MnVC2 (Amm2)

The starting structure is that of CrB (Cmcm), with Cr replaced by equal parts of V and Mn and B replaced by C in one ordered arrangement.

We optimised the atoms and lattice with plane-wave PBEsol in GPAW, keeping the symmetry. We then ran PBE (VASP) on the result. For comparison we relaxed it with the machine-learned potential PET-OMat-S.

Computing times, on virtual CPUs of a shared server
Method | k-points | One run
PBEsol (GPAW) | 15×13×13 | 3.1 min on 6 CPUs
PBE (VASP) | 15×13×13 | not given
r2SCAN (VASP) | 15×13×13 | not given
PET-OMat-S | n/a | under 1 s on 1 CPU
One run is the wall time to compute the 4-atom cell from scratch, at fixed geometry with those k-points, plus any analysis of its bands, orbitals and charges, which differs between methods.

A machine-learned potential finds that this structure, once disturbed, distorts and gains at least 30 meV per atom. The density of states is a broadened average over interpolated bands, and can be 20% or more from the value at the Fermi level itself. The formation energy's elemental references include diamond-cubic C and antiferromagnetic fcc Mn. The Fermi velocity is from interpolated bands, which at times puts it 10 to 20% too low. Bulk MnVC2 was computed with parallel spins. At its relaxed geometry under PBEsol, the lower of two antiparallel starts ends within 15 meV per magnetic atom, so the true order is left open.

Property | PBEsol | PET-OMat-S | PBE
Formation energy (eV/atom) | 0.179 | 0.208 | n/a
Spin moment per atom (μB) | 0.13 | n/a | 0.17
Volume per atom (Å³) | 7.93 | 8.07 | n/a
Density of states at E_F (states/eV per atom) | 0.75 | n/a | 0.67
Mean Fermi velocity (10⁵ m/s) | 2.8 | n/a | 2.9

It has no band gap in PBEsol, and the states at the Fermi level are mainly Mn d and V d.

At 0 K, PET-OMat-S finds it unstable against strain. In PBEsol it is unstable against its elements.

The crystal is orthorhombic (Amm2). Its primitive cell in POSCAR format:
MnVC2
1.0
2.5876 0 0
0 1.7155 3.5723
0 -1.7155 3.5723
C V Mn
2 1 1
Direct
0.5 0.4382 0.4382
0 0.5605 0.5605
0 0.8483 0.8483
0.5 0.153 0.153